Relaxed structures: VAu5Ag2

In VAu5Ag2, every Au atom was replaced by Zn, Pt or Hg. Each began in the structure of VAu5Ag2, and the atoms and the lattice relaxed within its symmetry.

VAu5Ag2 (I4/mmm), spin-polarized, relaxed in r2SCAN:
{"group": "I4/mmm", "cell": {"a": 4.126, "c": 16.135}, "sites": [["Ag", "4e", 0, 0, 0.2516], ["Au", "2b", 0, 0, 0.5], ["Au", "8g", 0, 0.5, 0.1222], ["V", "2a", 0, 0, 0]]}

VZn5Ag2 (I4/mmm), spin-polarized, relaxed in PBEsol:
{"group": "I4/mmm", "cell": {"a": 3.851, "c": 15.55}, "sites": [["Ag", "4e", 0, 0, 0.2364], ["V", "2a", 0, 0, 0], ["Zn", "2b", 0, 0, 0.5], ["Zn", "8g", 0, 0.5, 0.1185]]}

VPt5Ag2 (I4/mmm), relaxed in PBEsol:
{"group": "I4/mmm", "cell": {"a": 3.913, "c": 15.755}, "sites": [["Ag", "4e", 0, 0, 0.2515], ["Pt", "2b", 0, 0, 0.5], ["Pt", "8g", 0, 0.5, 0.1166], ["V", "2a", 0, 0, 0]]}

VHg5Ag2 (I4/mmm), spin-polarized, relaxed in PBEsol:
{"group": "I4/mmm", "cell": {"a": 4.276, "c": 16.726}, "sites": [["Ag", "4e", 0, 0, 0.2456], ["Hg", "2b", 0, 0, 0.5], ["Hg", "8g", 0, 0.5, 0.1271], ["V", "2a", 0, 0, 0]]}

VZn5Ag2 (I4/mmm), held on the lattice of VAu5Ag2, spin-polarized, relaxed in r2SCAN:
{"group": "I4/mmm", "cell": {"a": 4.126, "c": 16.135}, "sites": [["Ag", "4e", 0, 0, 0.2318], ["V", "2a", 0, 0, 0], ["Zn", "2b", 0, 0, 0.5], ["Zn", "8g", 0, 0.5, 0.1175]]}

VZn5Ag2 (I4/mmm), held on the lattice of VAu5Ag2, spin-polarized, relaxed in PBEsol:
{"group": "I4/mmm", "cell": {"a": 4.075, "c": 15.974}, "sites": [["Ag", "4e", 0, 0, 0.2314], ["V", "2a", 0, 0, 0], ["Zn", "2b", 0, 0, 0.5], ["Zn", "8g", 0, 0.5, 0.1171]]}
